Relaxed structures: BaGeAs2

Films of BaGeAs2 with (110) faces were cut to different thicknesses. Each has the bulk's composition, and bare surfaces. Indices refer to the conventional cell of the ordered crystal (I-42d). The in-plane lattice was held at the bulk's, and all atoms relaxed.

BaGeAs2 (I-42d), relaxed in HSE06:
{"group": "I-42d", "cell": {"a": 7.457, "c": 8.191}, "sites": [["As", "8d", 0.1587, 0.25, 0.625], ["Ba", "4a", 0, 0, 0], ["Ge", "4b", 0, 0, 0.5]]}

BaGeAs2 (I-42d), relaxed in PBEsol:
{"group": "I-42d", "cell": {"a": 7.453, "c": 7.896}, "sites": [["As", "8d", 0.1627, 0.25, 0.625], ["Ba", "4a", 0, 0, 0], ["Ge", "4b", 0, 0, 0.5]]}

BaGeAs2 (I-42d), relaxed in r2SCAN+D3(BJ)-ATM:
{"group": "I-42d", "cell": {"a": 7.453, "c": 8.069}, "sites": [["As", "8d", 0.1594, 0.25, 0.625], ["Ba", "4a", 0, 0, 0], ["Ge", "4b", 0, 0, 0.5]]}

The (110) surface of BaGeAs2 (I-42d), 7.9 Å film, relaxed in HSE06:
12
Lattice="6.6757 0.1161 0 -1.7645 6.4394 0 0 0 19.1899" pbc="T T F"
As 6.031 2.126 6.228
Ba 2.57 2.682 6.515
As 0.558 5.778 7.417
Ge 0.097 0.325 7.569
As 3.921 6.131 9.527
Ba -0.864 3.244 9.595
Ge 1.509 6.411 9.595
As 2.327 2.208 9.663
Ge 2.74 3.462 11.621
As 1.169 5.321 11.773
Ba 4.307 6.498 12.675
As 4.566 3.223 12.962

The (110) surface of BaGeAs2 (I-42d), 7.9 Å film, relaxed in PBEsol:
12
Lattice="6.5849 0 0 -1.8503 6.3196 0 0 0 19.1899" pbc="T T F"
As 5.923 2.248 6.324
Ba 2.482 2.928 6.836
Ge -0.022 0.331 7.404
As 0.357 5.65 7.351
As 3.651 5.69 9.304
Ba 5.607 3.089 9.595
Ge 1.274 6.095 9.595
As 2.068 1.943 9.886
Ge 2.691 3.232 11.786
As 1.104 5.09 11.839
Ba 6.33 0.045 12.354
As 4.711 3.156 12.866

The (110) surface of BaGeAs2 (I-42d), 7.9 Å film, relaxed in r2SCAN:
12
Lattice="6.6768 0.097 0 -1.783 6.435 0 0 0 19.1899" pbc="T T F"
As 6.012 2.164 6.243
Ba 2.538 2.804 6.6
As 0.519 5.791 7.396
Ge 0.061 0.318 7.505
As 3.873 6.049 9.445
Ba 5.781 3.308 9.595
Ge 1.468 6.366 9.595
As 2.27 2.151 9.745
Ge 2.735 3.414 11.685
As 1.182 5.294 11.794
Ba 4.424 6.49 12.59
As 4.618 3.209 12.947

The (110) surface of BaGeAs2 (I-42d), 7.9 Å film, relaxed in r2SCAN+D3(BJ)-ATM:
12
Lattice="6.6368 0.0687 0 -1.799 6.3887 0 0 0 19.1899" pbc="T T F"
As 5.962 2.153 6.254
Ba 2.513 2.851 6.645
As 0.482 5.74 7.387
Ge 0.044 0.308 7.481
As 3.81 5.947 9.417
Ba 5.715 3.233 9.595
Ge 1.416 6.285 9.595
As 2.218 2.099 9.773
Ge 2.703 3.357 11.709
As 1.155 5.236 11.803
Ba 4.449 6.442 12.545
As 4.608 3.167 12.936

The (110) surface of BaGeAs2 (I-42d), 10.5 Å film, relaxed in HSE06:
16
Lattice="6.6757 0.1161 0 -1.7645 6.4394 0 0 0 21.8249" pbc="T T F"
As 6.022 2.341 6.285
Ba 2.509 3.004 6.83
As 0.499 5.917 7.428
Ge 0.001 0.384 7.457
As 3.765 5.908 9.238
Ba 5.74 3.34 9.506
Ge 1.424 6.447 9.627
As 2.14 2.158 10.007
As 1.258 5.378 11.818
Ge 2.306 3.227 12.198
Ba 6.623 0.12 12.318
As 4.648 2.688 12.587
As 1.382 2.698 14.397
Ge -0.882 3.604 14.368
Ba 1.627 6.224 14.995
As 5.139 5.56 15.54

The (110) surface of BaGeAs2 (I-42d), 10.5 Å film, relaxed in PBEsol:
16
Lattice="6.5849 0 0 -1.8503 6.3196 0 0 0 21.8249" pbc="T T F"
As -0.656 2.312 6.338
Ba 2.478 3.005 6.912
Ge -0.024 0.374 7.385
As 0.378 5.746 7.375
As 3.613 5.644 9.204
Ba 5.601 3.096 9.552
Ge 1.278 6.222 9.6
As 2.054 2.039 10.007
As 1.128 5.199 11.818
Ge 2.203 3.063 12.225
Ba 4.676 6.255 12.273
As 4.538 2.485 12.621
As 1.303 2.586 14.45
Ge -0.949 3.534 14.44
Ba 1.553 6.165 14.913
As -1.581 5.472 15.487

The (110) surface of BaGeAs2 (I-42d), 10.5 Å film, relaxed in r2SCAN:
16
Lattice="6.6768 0.097 0 -1.783 6.435 0 0 0 21.8249" pbc="T T F"
As 6.015 2.323 6.275
Ba 2.508 3.024 6.828
Ge -0.008 0.37 7.421
As 0.477 5.909 7.412
As 3.751 5.889 9.222
Ba 5.731 3.3 9.505
Ge 1.407 6.431 9.617
As 2.14 2.148 10.012
As 1.248 5.365 11.813
Ge 2.299 3.214 12.208
Ba 4.84 6.518 12.32
As 4.642 2.672 12.603
As 1.369 2.691 14.412
Ge -0.899 3.587 14.404
Ba 1.616 6.241 14.997
As 5.124 5.541 15.55

The (110) surface of BaGeAs2 (I-42d), 10.5 Å film, relaxed in r2SCAN+D3(BJ)-ATM:
16
Lattice="6.6368 0.0687 0 -1.799 6.3887 0 0 0 21.8249" pbc="T T F"
As 5.97 2.29 6.278
Ba 2.494 3.02 6.837
Ge -0.012 0.36 7.412
As 0.452 5.852 7.409
As 3.706 5.819 9.226
Ba 5.678 3.233 9.51
Ge 1.368 6.364 9.618
As 2.114 2.12 10.009
As 1.215 5.314 11.816
Ge 2.268 3.17 12.207
Ba 4.779 6.427 12.315
As 4.605 2.624 12.599
As 1.351 2.658 14.416
Ge -0.911 3.555 14.413
Ba 1.594 6.215 14.988
As 5.07 5.484 15.547

The (110) surface of BaGeAs2 (I-42d), 13.2 Å film, relaxed in HSE06:
20
Lattice="6.6757 0.1161 0 -1.7645 6.4394 0 0 0 24.4599" pbc="T T F"
As -0.596 2.268 6.319
Ba 2.579 3.032 6.864
Ge 0.053 0.394 7.436
As 0.55 5.936 7.398
As 3.799 5.839 9.162
Ba -0.857 3.202 9.563
Ge 1.469 6.406 9.613
As 2.221 2.127 10.05
As 1.256 5.305 11.777
Ge 2.405 3.21 12.23
Ba 4.831 6.448 12.23
As 4.738 2.696 12.683
As 1.417 2.729 14.41
Ge 5.735 3.21 14.847
Ba 3.314 0.077 14.897
As 4.536 5.287 15.297
Ge 0.363 0.162 17.024
As 5.543 2.196 17.062
Ba 2.185 3.327 17.595
As 2.344 0.065 18.141

The (110) surface of BaGeAs2 (I-42d), 13.2 Å film, relaxed in PBEsol:
20
Lattice="6.5849 0 0 -1.8503 6.3196 0 0 0 24.4599" pbc="T T F"
As -0.609 2.355 6.355
Ba 2.531 3.026 6.923
As 0.417 5.769 7.347
Ge 0.019 0.395 7.364
As 3.655 5.635 9.17
Ba 5.654 3.087 9.589
Ge 1.317 6.203 9.586
As 2.126 2.032 10.03
As 1.112 5.142 11.774
Ge 2.3 3.07 12.23
Ba 4.644 6.199 12.23
As 4.622 2.512 12.686
As 1.352 2.611 14.43
Ge 5.583 3.006 14.873
Ba 1.374 6.294 14.871
As 4.381 5.091 15.29
Ge 0.374 0.129 17.096
As 5.42 2.022 17.113
Ba 2.193 3.279 17.537
As 2.431 0.078 18.105

The (110) surface of BaGeAs2 (I-42d), 13.2 Å film, relaxed in r2SCAN:
20
Lattice="6.6768 0.097 0 -1.783 6.435 0 0 0 24.4599" pbc="T T F"
As -0.613 2.27 6.302
Ba 2.567 3.05 6.853
Ge 0.037 0.384 7.397
As 0.52 5.931 7.381
As 3.782 5.836 9.155
Ba -0.88 3.185 9.555
Ge 1.446 6.396 9.601
As 2.214 2.123 10.046
As 1.242 5.294 11.769
Ge 2.399 3.202 12.23
Ba 4.819 6.432 12.23
As 4.731 2.679 12.691
As 1.415 2.722 14.414
Ba 3.304 0.05 14.905
Ge 5.732 3.185 14.859
As 4.538 5.27 15.305
Ge 0.359 0.144 17.063
As 5.546 2.165 17.079
Ba 2.206 3.321 17.607
As 2.351 0.05 18.158

The (110) surface of BaGeAs2 (I-42d), 13.2 Å film, relaxed in r2SCAN+D3(BJ)-ATM:
20
Lattice="6.6368 0.0687 0 -1.799 6.3887 0 0 0 24.4599" pbc="T T F"
As -0.62 2.266 6.306
Ba 2.55 3.044 6.861
Ge 0.032 0.378 7.391
As 0.492 5.874 7.38
As 3.738 5.774 9.168
Ba 5.739 3.216 9.563
Ge 1.406 6.332 9.603
As 2.187 2.097 10.045
As 1.207 5.242 11.771
Ge 2.368 3.161 12.23
Ba 4.765 6.36 12.23
As 4.692 2.631 12.689
As 1.398 2.688 14.415
Ge 5.682 3.129 14.857
Ba 1.474 6.412 14.897
As 4.491 5.21 15.292
Ge 0.353 0.136 17.069
As 5.499 2.123 17.08
Ba 2.205 3.303 17.599
As 2.349 0.041 18.154

The (110) surface of BaGeAs2 (I-42d), 15.8 Å film, relaxed in HSE06:
24
Lattice="6.6757 0.1161 0 -1.7645 6.4394 0 0 0 27.0949" pbc="T T F"
As -0.608 2.302 6.32
Ba 2.57 3.068 6.851
Ge 0.045 0.432 7.439
As 0.539 5.968 7.384
As 3.8 5.885 9.178
Ba -0.869 3.233 9.571
Ge 1.462 6.444 9.594
As 2.234 2.173 10.026
As 1.213 5.32 11.742
Ge 2.37 3.229 12.224
Ba 4.793 6.492 12.264
As 4.705 2.75 12.717
As 1.367 2.692 14.378
Ba 1.455 6.434 14.831
Ge 5.708 3.287 14.87
As 4.551 5.378 15.353
As 5.572 2.231 17.069
Ba 2.469 3.291 17.524
Ge 4.8 6.502 17.501
As 0.462 5.827 17.917
Ge 3.383 0.49 19.656
As 3.877 6.026 19.711
Ba -0.768 3.01 20.244
As 2.73 2.36 20.775

The (110) surface of BaGeAs2 (I-42d), 15.8 Å film, relaxed in PBEsol:
24
Lattice="6.5849 0 0 -1.8503 6.3196 0 0 0 27.0949" pbc="T T F"
As -0.605 2.389 6.357
Ba 2.537 3.064 6.913
As 0.414 5.791 7.34
Ge 0.021 0.43 7.369
As 3.665 5.675 9.182
Ba 5.659 3.118 9.596
Ge 1.321 6.238 9.572
As 2.145 2.073 10.004
As 1.093 5.167 11.754
Ge 2.274 3.087 12.221
Ba 4.621 6.228 12.264
As 4.597 2.557 12.709
As 1.305 2.557 14.386
Ba 1.328 6.227 14.831
Ge 5.566 3.087 14.874
As 4.386 5.167 15.341
As 5.437 2.073 17.091
Ba 2.366 3.118 17.499
Ge 4.613 6.238 17.523
As 0.372 5.675 17.913
Ge 3.314 0.43 19.726
As 3.707 5.791 19.755
Ba -0.756 3.064 20.182
As 2.687 2.389 20.738

The (110) surface of BaGeAs2 (I-42d), 15.8 Å film, relaxed in r2SCAN:
24
Lattice="6.6768 0.097 0 -1.783 6.435 0 0 0 27.0949" pbc="T T F"
As -0.619 2.3 6.3
Ba 2.562 3.082 6.838
Ge 0.034 0.417 7.398
As 0.514 5.957 7.365
As 3.786 5.877 9.166
Ba -0.885 3.214 9.559
Ge 1.443 6.43 9.58
As 2.228 2.162 10.021
As 1.206 5.308 11.735
Ge 2.368 3.217 12.222
Ba 4.786 6.469 12.261
As 4.703 2.731 12.718
As 1.364 2.683 14.377
Ba 1.448 6.42 14.834
Ge 5.706 3.265 14.873
As 4.544 5.356 15.36
As 5.567 2.211 17.074
Ba 2.453 3.262 17.536
Ge 4.782 6.478 17.515
As 0.448 5.828 17.929
Ge 3.372 0.466 19.697
As 3.852 6.005 19.729
Ba -0.776 3.034 20.257
As 2.719 2.348 20.795

The (110) surface of BaGeAs2 (I-42d), 15.8 Å film, relaxed in r2SCAN+D3(BJ)-ATM:
24
Lattice="6.6368 0.0687 0 -1.799 6.3887 0 0 0 27.0949" pbc="T T F"
As -0.626 2.295 6.308
Ba 2.547 3.077 6.851
Ge 0.029 0.409 7.396
As 0.488 5.901 7.367
As 3.745 5.816 9.184
Ba 5.735 3.243 9.571
Ge 1.406 6.365 9.585
As 2.2 2.135 10.022
As 1.174 5.257 11.74
Ge 2.339 3.175 12.223
Ba 4.735 6.392 12.267
As 4.666 2.682 12.717
As 1.347 2.647 14.378
Ba 1.417 6.358 14.828
Ge 5.658 3.21 14.872
As 4.492 5.292 15.354
As 5.518 2.169 17.073
Ba 2.416 3.209 17.524
Ge 4.724 6.399 17.51
As 0.427 5.781 17.911
Ge 3.348 0.444 19.699
As 3.807 5.936 19.728
Ba -0.772 3.043 20.244
As 2.692 2.33 20.787
